Relaxed structures: Cd2SSe

In Cd2SSe, every Cd atom was replaced by Zn or Hg. Each began in the structure of Cd2SSe, and the atoms and the lattice relaxed within its symmetry.

Cd2SSe (P3m1), relaxed in LAK (VASP):
{"group": "P3m1", "cell": {"a": 4.318, "c": 7.047}, "sites": [["Cd", "1a", 0, 0, 0.5216], ["Cd", "1c", "2/3", "1/3", 0.0009], ["S", "1a", 0, 0, 0.8892], ["Se", "1c", "2/3", "1/3", 0.3851]]}

Hg2SSe (P3m1), relaxed in LAK (VASP):
{"group": "P3m1", "cell": {"a": 4.366, "c": 7.168}, "sites": [["Hg", "1a", 0, 0, 0.5219], ["Hg", "1c", "2/3", "1/3", 0.0029], ["S", "1a", 0, 0, 0.8878], ["Se", "1c", "2/3", "1/3", 0.3841]]}

Hg2SSe (P3m1), held on the lattice of Cd2SSe, relaxed in r2SCAN (VASP):
{"group": "P3m1", "cell": {"a": 4.253, "c": 6.934}, "sites": [["Hg", "1a", 0, 0, 0.5225], ["Hg", "1c", "2/3", "1/3", 0], ["S", "1a", 0, 0, 0.8901], ["Se", "1c", "2/3", "1/3", 0.3842]]}
